Relaxed structures: In4SbAs3

The amount of Se in strained In4SbAs3 was varied, by putting it in place of one As atom (site 1 of 2) in cells of 32 and 16 atoms. In each cell the atoms and the lattice normal to the strained plane relaxed.

In4SbAs3 (P-42m), under +3% of biaxial strain in the (001) plane, relaxed in PBEsol (VASP):
{"group": "P-42m", "cell": {"a": 6.37, "c": 6.003}, "sites": [["As", "1d", 0.5, 0.5, 0], ["As", "2f", 0, 0.5, 0.5], ["In", "4n", 0.2579, 0.2579, 0.7417], ["Sb", "1a", 0, 0, 0]]}

Se substituting for As (site 1 of 2) in In4SbAs3 (P-42m), under +3% of biaxial strain in the (001) plane, 8.33% Se, relaxed in PBEsol (VASP):
{"group": "I222", "cell": {"a": 12.078, "b": 12.741, "c": 12.741}, "sites": [["As", "2a", 0, 0, 0], ["As", "2b", 0, 0.5, 0.5], ["As", "2c", 0, 0, 0.5], ["As", "8k", 0.0019, 0.2479, 0.7489], ["As", "8k", 0.2498, 0.2511, 0.4985], ["In", "8k", 0.1201, 0.371, 0.6203], ["In", "8k", 0.1205, 0.1284, 0.3799], ["In", "8k", 0.1213, 0.1272, 0.8785], ["In", "8k", 0.1241, 0.3646, 0.1252], ["Sb", "8k", 0.2488, 0.4987, 0.7508], ["Se", "2d", 0, 0.5, 0]]}

Se substituting for As (site 1 of 2) in In4SbAs3 (P-42m), under +3% of biaxial strain in the (001) plane, 16.7% Se, relaxed in PBEsol (VASP):
{"group": "F222", "cell": {"a": 12.151, "b": 12.741, "c": 12.741}, "sites": [["As", "4d", 0.25, 0.25, 0.75], ["As", "8e", 0.2453, 0, 0.5], ["As", "8g", 0, 0, 0.2522], ["In", "16k", 0.1267, 0.1148, 0.1253], ["In", "16k", 0.1294, 0.1228, 0.6301], ["Sb", "8f", 0, 0.2498, 0], ["Se", "4c", 0.25, 0.25, 0.25]]}
